Computed properties of Zn3CdAs4P4 (P1)

Zn3CdAs4P4 was built from CdAsP (I212121) by replacing 75% of the Cd by Zn in an ordered pattern.

The geometry is from HSE06 (our DFT code, 420 eV cutoff). Values from r2SCAN (our DFT code) and the machine-learned potential PET-MAD-S 1.6 follow a separate relaxation.

Computing times, on virtual CPUs of a shared AMD EPYC server
Method | k-points | One run
HSE06 (our DFT code) | 3×3×3 | 89 s on 2 CPUs
r2SCAN (our DFT code) | 5×5×5 | 3.7 min on 1 CPU
r2SCAN+rVV10 (our DFT code) | 5×5×5 | 89 s on 2 CPUs
PET-MAD-S 1.6 | n/a | under 1 s on 1 CPU
One run is the wall time to compute the 12-atom cell from scratch, at fixed geometry with those k-points, plus any analysis of its bands, orbitals and charges, which differs between methods. Semilocal runs correct the energies, forces and stresses of HSE06 (our DFT code) for a coarse k-mesh, and a single run's time leaves them out.

The formation energy's elemental references include orthorhombic P. The HSE06 k-mesh is coarse, which can put its gap about 0.05 eV off.

The crystal is triclinic (P1). Its primitive cell in fractional coordinates:
a, b, c = 5.74, 5.863, 8.542 Å; α, β, γ = 107.58°, 109.48°, 94.92°
P 0.9399 0.7927 0.3721
P 0.9272 0.3071 0.8766
P 0.5619 0.1916 0.1144
P 0.5705 0.6975 0.6266
As 0.5512 0.5971 0.148
As 0.5386 0.0992 0.6557
As 0.9507 0.1481 0.0979
As 0.9598 0.6643 0.6072
Zn 0.2568 0.5627 0.3189
Zn 0.2431 0.0764 0.8195
Zn 0.7501 0.6811 0.9295
Cd 0.7501 0.1822 0.4336

Method | Band gap (eV) | Formation energy (eV/atom) | Volume per atom (Å³) | Bulk modulus (GPa)
HSE06 | 1.23 | −0.171 | 21.06 | n/a
r2SCAN | 0.90 | −0.158 | 20.90 | n/a
PET-MAD-S 1.6 | n/a | −0.139 | 21.04 | 48

In HSE06 the gap is indirect. Local-orbital LDA in the program CP2K disagrees on the band gap, giving 0.48 eV. PBEsol in our DFT code disagrees on the band gap, giving 0.52 eV.

At 0 K, HSE06 finds no imaginary vibration at the zone centre. Its HSE06 energy of mixing from CdAsP and ZnAsP in the I212121 structure is +6 meV/atom.